Tetragonal Sc2Pd9Ga from first principles

Sc2Pd9Ga was modelled from Sc2Ni9Ga (P4/mmm) by replacing Ni by Co, then replacing Co by Pd.

The geometry is from r2SCAN (our DFT code, 500 eV cutoff) under symmetry constraints. Single-point runs followed with PBEsol+SOC (VASP). Values from the hybrid HISS (our DFT code) and PBEsol (our DFT code) follow a separate relaxation.

Computing times, on virtual CPUs of a shared AMD EPYC server
Method | k-points | One run
r2SCAN (our DFT code) | 9×9×3 | 63 s on 1 CPU
PBEsol (our DFT code) | 9×9×3 | 43 s on 1 CPU
PBEsol+SOC (VASP) | 9×9×3 | not given
r2SCAN (our DFT code, second run) | 9×9×3 | 44 s on 1 CPU
HISS (our DFT code) | 9×9×3 | 48 s on 12 CPUs
One run is the wall time to compute the 12-atom cell from scratch, at fixed geometry with those k-points, plus any analysis of its bands, orbitals and charges, which differs between methods.

HISS tends to make a metal's bands too wide and its moments too large, so a GGA is often nearer to measurement. HISS is a doubly range-separated hybrid on PBE, with exact exchange only at middle range. The density of states is a broadened average over interpolated bands, and can be 20% or more from the value at the Fermi level itself.

data_Sc2Pd9Ga
_symmetry_space_group_name_H-M 'P4/mmm'
_symmetry_Int_Tables_number 123
_cell_length_a 3.963
_cell_length_b 3.963
_cell_length_c 11.727
_cell_angle_alpha 90
_cell_angle_beta 90
_cell_angle_gamma 90
loop_
_atom_site_label
_atom_site_fract_x
_atom_site_fract_y
_atom_site_fract_z
Sc1 0 0 0.329
Pd1 0.5 0.5 0
Pd2 0 0.5 0.5
Pd3 0.5 0.5 0.331
Pd4 0 0.5 0.1604
Ga1 0 0 0

Property | Method and value
Formation energy (eV/atom) | r2SCAN gives −0.749, PBEsol gives −0.740
Volume per atom (Å³) | r2SCAN gives 15.35, HISS gives 15.41, PBEsol gives 15.01
Bulk modulus (GPa) | r2SCAN gives 164, PBEsol gives 175
Density of states within 0.4 eV of E_F (states/eV per atom) | r2SCAN gives 0.61, HISS gives 0.38, PBEsol gives 0.66, PBEsol+SOC gives 0.68
Shear modulus (GPa) | r2SCAN gives 56, PBEsol gives 63
Debye temperature from elasticity (K) | r2SCAN gives 317, PBEsol gives 335
Highest phonon at Γ (cm⁻¹) | PBEsol gives 223

It has no band gap in r2SCAN, and the states at the Fermi level are mainly Pd d. It has none in HISS either.

At 0 K, PBEsol finds no imaginary vibration at the zone centre.